ScPSe3 (P21/m)

ScPSe3 was built from ScBiSe3 (P21/m) by replacing Bi by P.

The geometry is from PBEsol (our DFT code, 420 eV cutoff) under symmetry constraints. Single-point runs followed with the hybrid HSE06 (VASP). Values from the machine-learned potential PET-OMAD-S+D3(BJ) follow a separate relaxation.

Computing times, on virtual CPUs of a shared AMD EPYC server
Method | k-points | One run
PBEsol (our DFT code) | 4×7×3 | 30 s on 1 CPU
r2SCAN (VASP) | 4×7×3 | not given
SCAN+rVV10 (VASP) | 4×7×3 | not given
HSE06 (VASP) | 3×4×2 | not given
r2SCAN0 (our DFT code) | 3×4×2 | 91 s on 2 CPUs
PET-OMAD-S+D3(BJ) | n/a | under 1 s on 1 CPU
One run is the wall time to compute the 10-atom cell from scratch, at fixed geometry with those k-points, plus any analysis of its bands, orbitals and charges, which differs between methods.

The cell's proportions changed by 27% as it relaxed. A machine-learned potential finds that this structure, once disturbed, distorts and gains at least 13 meV per atom. The formation energy's elemental references include orthorhombic P.

{"space_group": "P21/m (No. 11)", "abc_angstrom": [6.971, 3.732, 8.945], "angles": [90, 106.43, 90], "sites": [["Sc", "2e", 0.7294, 0.25, 0.517], ["Se", "2e", 0.4643, 0.25, 0.6782], ["Se", "2e", 0.2175, 0.25, 0.006], ["Se", "2e", 0.0008, 0.25, 0.3332], ["P", "2e", 0.1171, 0.75, 0.1533]]}

Property | PBEsol | HSE06 | PET-OMAD-S+D3(BJ)
Band gap (eV) | 0.33 | 0.78 | n/a
Formation energy (eV/atom) | −0.819 | n/a | −0.819
Volume per atom (Å³) | 22.32 | n/a | 20.79
Bulk modulus (GPa) | 38 | n/a | 45
Harmonic-mean electron mass (m_e) | 0.106 | n/a | n/a

In PBEsol the gap is indirect; the valence edge is mainly Se p; the conduction edge is mainly P p and Se p. r2SCAN0 typically makes a semiconductor's gap 0.7 eV too wide. The hybrid r2SCAN0 in our DFT code disagrees on the band gap, giving 1.39 eV.

At 0 K, PBEsol finds it unstable, with imaginary vibration at the zone centre (down to 43i cm⁻¹).